Relaxed structures: Ge2ZrTiO6

In Ge2ZrTiO6, every Ti atom was replaced by Si, Nb or Hf. Each began in the structure of Ge2ZrTiO6, and the atoms and the lattice relaxed within its symmetry.

Ge2ZrTiO6 (P4/mmm), unstable to distortion according to a learned potential, relaxed in r2SCAN (VASP):
{"group": "P4/mmm", "cell": {"a": 4.011, "c": 7.93}, "sites": [["Ge", "2g", 0, 0, 0.2728], ["O", "2e", 0, 0.5, 0.5], ["O", "2f", 0, 0.5, 0], ["O", "2h", 0.5, 0.5, 0.2641], ["Ti", "1d", 0.5, 0.5, 0.5], ["Zr", "1c", 0.5, 0.5, 0]]}

Ge2ZrSiO6 (P4/mmm), unstable to distortion according to a learned potential, relaxed in r2SCAN (VASP):
{"group": "P4/mmm", "cell": {"a": 3.962, "c": 7.488}, "sites": [["Ge", "2g", 0, 0, 0.2822], ["O", "2e", 0, 0.5, 0.5], ["O", "2f", 0, 0.5, 0], ["O", "2h", 0.5, 0.5, 0.281], ["Si", "1d", 0.5, 0.5, 0.5], ["Zr", "1c", 0.5, 0.5, 0]]}

Ge2ZrNbO6 (P4/mmm), unstable to distortion according to a learned potential, relaxed in r2SCAN (VASP):
{"group": "P4/mmm", "cell": {"a": 4.058, "c": 8.088}, "sites": [["Ge", "2g", 0, 0, 0.2388], ["Nb", "1d", 0.5, 0.5, 0.5], ["O", "2e", 0, 0.5, 0.5], ["O", "2f", 0, 0.5, 0], ["O", "2h", 0.5, 0.5, 0.2581], ["Zr", "1c", 0.5, 0.5, 0]]}

Ge2ZrHfO6 (P4/mmm), unstable to distortion according to a learned potential, relaxed in r2SCAN (VASP):
{"group": "P4/mmm", "cell": {"a": 4.087, "c": 8.176}, "sites": [["Ge", "2g", 0, 0, 0.2529], ["Hf", "1d", 0.5, 0.5, 0.5], ["O", "2e", 0, 0.5, 0.5], ["O", "2f", 0, 0.5, 0], ["O", "2h", 0.5, 0.5, 0.2521], ["Zr", "1c", 0.5, 0.5, 0]]}

Ge2ZrSiO6 (P4/mmm), held on the lattice of Ge2ZrTiO6, relaxed in r2SCAN (VASP):
{"group": "P4/mmm", "cell": {"a": 4.011, "c": 7.93}, "sites": [["Ge", "2g", 0, 0, 0.2936], ["O", "2e", 0, 0.5, 0.5], ["O", "2f", 0, 0.5, 0], ["O", "2h", 0.5, 0.5, 0.2874], ["Si", "1d", 0.5, 0.5, 0.5], ["Zr", "1c", 0.5, 0.5, 0]]}

Ge2ZrSiO6 (P4/mmm), held on the lattice of Ge2ZrTiO6, relaxed in PBEsol (VASP):
{"group": "P4/mmm", "cell": {"a": 3.993, "c": 7.893}, "sites": [["Ge", "2g", 0, 0, 0.2914], ["O", "2e", 0, 0.5, 0.5], ["O", "2f", 0, 0.5, 0], ["O", "2h", 0.5, 0.5, 0.2848], ["Si", "1d", 0.5, 0.5, 0.5], ["Zr", "1c", 0.5, 0.5, 0]]}
